BaPt2Zn4 (I4/mmm)

BaPt2Zn4 was derived from BaPt2Au4 (I4/mmm) by replacing Au by Zn.

Our DFT code relaxed the cell in r2SCAN, with our DFT code's soft PAW datasets, plane waves to 500 eV, Gaussian smearing of 0.1 eV. A copy was also relaxed with the hybrid HSE06 (our DFT code) and PBEsol (our DFT code).

Computing times, on virtual CPUs of a shared AMD EPYC server
Method | k-points | One run
r2SCAN (our DFT code) | 8×8×8 | 65 s on 1 CPU
PBEsol (our DFT code) | 8×8×8 | 31 s on 1 CPU
SCAN (VASP) | 8×8×8 | not given
mBEEF (VASP) | 8×8×8 | not given
HSE06 (our DFT code) | 7×7×7 | 37 s on 6 CPUs
HSE03 (our DFT code) | 7×7×7 | 35 s on 6 CPUs
One run is the wall time to compute the 7-atom cell from scratch, at fixed geometry with those k-points, plus any analysis of its bands, orbitals and charges, which differs between methods.

The resistivity is only the part that phonons cause in a perfect, ordered crystal, by the Boltzmann equation with harmonic phonons and no thermal expansion. In tests, half of 74 compounds measured 1.1 to 2 times r2SCAN's value, or 1.2 to 2.1 times PBEsol's, in part from their defects. A quarter measured more, carbides often several times as much, and a few about a third less than was computed. Spin-orbit coupling is left out, and can matter with Pt: in tests with Ta, W, Re, Ir and Pt, leaving it out put the resistivity 4 to 36% low. The mean over directions is the inverse of the mean conductivity, and is near a polycrystal's value. HSE06 tends to make a metal's bands too wide and its moments too large, so a GGA is often nearer to measurement. The density of states is a broadened average over interpolated bands, and can be 20% or more from the value at the Fermi level itself.

The crystal is tetragonal, I4/mmm (No. 139), with a = 6.667 Å, c = 5.508 Å. Its sites are Ba 2a (0, 0, 0); Pt 4d (0, 1/2, 1/4); Zn 8h (0.313, 0.313, 0).

Property | r2SCAN | HSE06 | PBEsol
Formation energy (eV/atom) | −0.406 | −0.434 | −0.378
Volume per atom (Å³) | 17.49 | 17.78 | 17.05
Resistivity from phonons at 300 K (mean over directions), in μΩ cm | 29.5 | n/a | 24.4
Bulk modulus (GPa) | n/a | 98 | 112
Density of states at E_F (states/eV per atom) | 0.38 | 0.37 | 0.39

It has no band gap in r2SCAN. It has none in HSE06 or HSE03 either.

At 0 K, r2SCAN finds no imaginary vibration in a supercell of 56 atoms.